Relaxed structures: Sn2Si3Ge5

Biaxial strain was applied to Sn2Si3Ge5 in the (100) plane. Positive strain is tensile. Indices refer to the conventional cell of the ordered crystal (I-4m2). The atoms and the rest of the lattice relaxed, so that the only stress is the imposed one.

Sn2Si3Ge5 (I-4m2), relaxed in PBEsol (VASP):
{"group": "I-4m2", "cell": {"a": 4.074, "c": 28.821}, "sites": [["Ge", "2d", 0, 0.5, 0.75], ["Ge", "4f", 0, 0.5, 0.1386], ["Ge", "4f", 0, 0.5, 0.5463], ["Si", "2a", 0, 0, 0], ["Si", "4e", 0, 0, 0.4072], ["Sn", "4e", 0, 0, 0.1946]]}

Sn2Si3Ge5 (I-4m2), relaxed in LAK (VASP):
{"group": "I-4m2", "cell": {"a": 4.14, "c": 29.46}, "sites": [["Ge", "2d", 0, 0.5, 0.75], ["Ge", "4f", 0, 0.5, 0.1386], ["Ge", "4f", 0, 0.5, 0.5463], ["Si", "2a", 0, 0, 0], ["Si", "4e", 0, 0, 0.4072], ["Sn", "4e", 0, 0, 0.1946]]}

Sn2Si3Ge5 (I-4m2), relaxed in WC (SIESTA):
{"group": "I-4m2", "cell": {"a": 4.106, "c": 29.052}, "sites": [["Ge", "2d", 0, 0.5, 0.75], ["Ge", "4f", 0, 0.5, 0.1388], ["Ge", "4f", 0, 0.5, 0.5464], ["Si", "2a", 0, 0, 0], ["Si", "4e", 0, 0, 0.407], ["Sn", "4e", 0, 0, 0.1947]]}

Sn2Si3Ge5 (I-4m2), -1.5% biaxial strain in the (100) plane, relaxed in PBEsol (VASP):
{"group": "Imm2", "cell": {"a": 4.013, "b": 4.117, "c": 28.389}, "sites": [["Ge", "2b", 0, 0.5, 0.0457], ["Ge", "2b", 0, 0.5, 0.2495], ["Ge", "2b", 0, 0.5, 0.4534], ["Ge", "2b", 0, 0.5, 0.6377], ["Ge", "2b", 0, 0.5, 0.8613], ["Si", "2a", 0, 0, 0.0005], ["Si", "2a", 0, 0, 0.4078], ["Si", "2a", 0, 0, 0.593], ["Sn", "2a", 0, 0, 0.195], ["Sn", "2a", 0, 0, 0.8061]]}

Sn2Si3Ge5 (I-4m2), -1.5% biaxial strain in the (100) plane, relaxed in WC (SIESTA):
{"group": "Imm2", "cell": {"a": 4.044, "b": 4.148, "c": 28.612}, "sites": [["Ge", "2b", 0, 0.5, 0.0458], ["Ge", "2b", 0, 0.5, 0.2495], ["Ge", "2b", 0, 0.5, 0.4534], ["Ge", "2b", 0, 0.5, 0.6378], ["Ge", "2b", 0, 0.5, 0.8612], ["Si", "2a", 0, 0, 0.0005], ["Si", "2a", 0, 0, 0.4078], ["Si", "2a", 0, 0, 0.593], ["Sn", "2a", 0, 0, 0.195], ["Sn", "2a", 0, 0, 0.806]]}

Sn2Si3Ge5 (I-4m2), +1.5% biaxial strain in the (100) plane, relaxed in PBEsol (VASP):
{"group": "Imm2", "cell": {"a": 4.033, "b": 4.135, "c": 29.254}, "sites": [["Ge", "2b", 0, 0.5, 0.0458], ["Ge", "2b", 0, 0.5, 0.2495], ["Ge", "2b", 0, 0.5, 0.4534], ["Ge", "2b", 0, 0.5, 0.6381], ["Ge", "2b", 0, 0.5, 0.861], ["Si", "2a", 0, 0, 0.0004], ["Si", "2a", 0, 0, 0.4076], ["Si", "2a", 0, 0, 0.5931], ["Sn", "2a", 0, 0, 0.1951], ["Sn", "2a", 0, 0, 0.8059]]}

Sn2Si3Ge5 (I-4m2), +3% biaxial strain in the (100) plane, relaxed in PBEsol (VASP):
{"group": "Imm2", "cell": {"a": 3.995, "b": 4.197, "c": 29.686}, "sites": [["Ge", "2b", 0, 0.5, 0.0454], ["Ge", "2b", 0, 0.5, 0.2491], ["Ge", "2b", 0, 0.5, 0.4531], ["Ge", "2b", 0, 0.5, 0.6375], ["Ge", "2b", 0, 0.5, 0.8608], ["Si", "2a", 0, 0, 0.0007], ["Si", "2a", 0, 0, 0.408], ["Si", "2a", 0, 0, 0.5933], ["Sn", "2a", 0, 0, 0.1956], ["Sn", "2a", 0, 0, 0.8065]]}

Sn2Si3Ge5 (I-4m2), +3% biaxial strain in the (100) plane, relaxed in LAK (VASP):
{"group": "Imm2", "cell": {"a": 4.098, "b": 4.264, "c": 30.35}, "sites": [["Ge", "2b", 0, 0.5, 0.0461], ["Ge", "2b", 0, 0.5, 0.2495], ["Ge", "2b", 0, 0.5, 0.4534], ["Ge", "2b", 0, 0.5, 0.6383], ["Ge", "2b", 0, 0.5, 0.8609], ["Si", "2a", 0, 0, 0.0003], ["Si", "2a", 0, 0, 0.4075], ["Si", "2a", 0, 0, 0.5931], ["Sn", "2a", 0, 0, 0.1952], ["Sn", "2a", 0, 0, 0.8058]]}

Sn2Si3Ge5 (I-4m2), +3% biaxial strain in the (100) plane, relaxed in WC (SIESTA):
{"group": "Imm2", "cell": {"a": 4.034, "b": 4.229, "c": 29.92}, "sites": [["Ge", "2b", 0, 0.5, 0.0457], ["Ge", "2b", 0, 0.5, 0.2492], ["Ge", "2b", 0, 0.5, 0.453], ["Ge", "2b", 0, 0.5, 0.6379], ["Ge", "2b", 0, 0.5, 0.8606], ["Si", "2a", 0, 0, 0.0006], ["Si", "2a", 0, 0, 0.4077], ["Si", "2a", 0, 0, 0.5934], ["Sn", "2a", 0, 0, 0.1956], ["Sn", "2a", 0, 0, 0.8063]]}

Sn2Si3Ge5 (I-4m2), +3% biaxial strain in the (100) plane, other dimensions held, relaxed in PBEsol (VASP):
{"group": "Imm2", "cell": {"a": 4.074, "b": 4.197, "c": 29.686}, "sites": [["Ge", "2b", 0, 0.5, 0.046], ["Ge", "2b", 0, 0.5, 0.2495], ["Ge", "2b", 0, 0.5, 0.4532], ["Ge", "2b", 0, 0.5, 0.6384], ["Ge", "2b", 0, 0.5, 0.8607], ["Si", "2a", 0, 0, 0.0003], ["Si", "2a", 0, 0, 0.4074], ["Si", "2a", 0, 0, 0.5933], ["Sn", "2a", 0, 0, 0.1954], ["Sn", "2a", 0, 0, 0.8058]]}

Sn2Si3Ge5 (I-4m2), +3% biaxial strain in the (100) plane, other dimensions held, relaxed in WC (SIESTA):
{"group": "Imm2", "cell": {"a": 4.106, "b": 4.229, "c": 29.92}, "sites": [["Ge", "2b", 0, 0.5, 0.0461], ["Ge", "2b", 0, 0.5, 0.2495], ["Ge", "2b", 0, 0.5, 0.4532], ["Ge", "2b", 0, 0.5, 0.6385], ["Ge", "2b", 0, 0.5, 0.8606], ["Si", "2a", 0, 0, 0.0003], ["Si", "2a", 0, 0, 0.4073], ["Si", "2a", 0, 0, 0.5933], ["Sn", "2a", 0, 0, 0.1954], ["Sn", "2a", 0, 0, 0.8058]]}
